Relaxed structures: InGaN2

A uniaxial stress strained InGaN2 along [0001]. Positive strain is tensile. Indices refer to the conventional cell of the ordered crystal (R3m). The atoms and the rest of the lattice relaxed, so that the only stress is the imposed one.

InGaN2 (R3m), relaxed in PBE+D3 (GPAW):
{"group": "R3m", "cell": {"a": 3.384, "c": 16.688}, "sites": [["Ga", "3a", 0, 0, 0.5007], ["In", "3a", 0, 0, 0.0004], ["N", "3a", 0, 0, 0.1307], ["N", "3a", 0, 0, 0.6183]]}

InGaN2 (R3m), -0.5% uniaxial strain along [0001], relaxed in PBEsol (Quantum ESPRESSO):
{"group": "R3m", "cell": {"a": 3.351, "c": 16.443}, "sites": [["Ga", "3a", 0, 0, 0.5007], ["In", "3a", 0, 0, 0.0004], ["N", "3a", 0, 0, 0.1316], ["N", "3a", 0, 0, 0.6174]]}

InGaN2 (R3m), -0.5% uniaxial strain along [0001], relaxed in PBE+D3 (GPAW):
{"group": "R3m", "cell": {"a": 3.388, "c": 16.604}, "sites": [["Ga", "3a", 0, 0, 0.5005], ["In", "3a", 0, 0, 0.0002], ["N", "3a", 0, 0, 0.1309], ["N", "3a", 0, 0, 0.6185]]}

InGaN2 (R3m), +0.5% uniaxial strain along [0001], relaxed in PBEsol (Quantum ESPRESSO):
{"group": "R3m", "cell": {"a": 3.343, "c": 16.609}, "sites": [["Ga", "3a", 0, 0, 0.499], ["In", "3a", 0, 0, 0.9993], ["N", "3a", 0, 0, 0.383], ["N", "3a", 0, 0, 0.8688]]}

InGaN2 (R3m), +0.5% uniaxial strain along [0001], relaxed in PBE+D3 (GPAW):
{"group": "R3m", "cell": {"a": 3.38, "c": 16.771}, "sites": [["Ga", "3a", 0, 0, 0.4992], ["In", "3a", 0, 0, 0.9994], ["N", "3a", 0, 0, 0.3819], ["N", "3a", 0, 0, 0.8695]]}

InGaN2 (R3m), +1% uniaxial strain along [0001], relaxed in PBEsol (Quantum ESPRESSO):
{"group": "R3m", "cell": {"a": 3.339, "c": 16.691}, "sites": [["Ga", "3a", 0, 0, 0.5012], ["In", "3a", 0, 0, 0.0009], ["N", "3a", 0, 0, 0.1311], ["N", "3a", 0, 0, 0.6168]]}

InGaN2 (R3m), +1% uniaxial strain along [0001], relaxed in PBE+D3 (GPAW):
{"group": "R3m", "cell": {"a": 3.376, "c": 16.854}, "sites": [["Ga", "3a", 0, 0, 0.499], ["In", "3a", 0, 0, 0.9993], ["N", "3a", 0, 0, 0.3821], ["N", "3a", 0, 0, 0.8696]]}

InGaN2 (R3m), +1% uniaxial strain along [0001], other dimensions held, relaxed in PBEsol (Quantum ESPRESSO):
{"group": "R3m", "cell": {"a": 3.347, "c": 16.691}, "sites": [["Ga", "3a", 0, 0, 0.5012], ["In", "3a", 0, 0, 0.0008], ["N", "3a", 0, 0, 0.1311], ["N", "3a", 0, 0, 0.6169]]}

InGaN2 (R3m), +1% uniaxial strain along [0001], other dimensions held, relaxed in PBE+D3 (GPAW):
{"group": "R3m", "cell": {"a": 3.384, "c": 16.854}, "sites": [["Ga", "3a", 0, 0, 0.4991], ["In", "3a", 0, 0, 0.9994], ["N", "3a", 0, 0, 0.382], ["N", "3a", 0, 0, 0.8696]]}
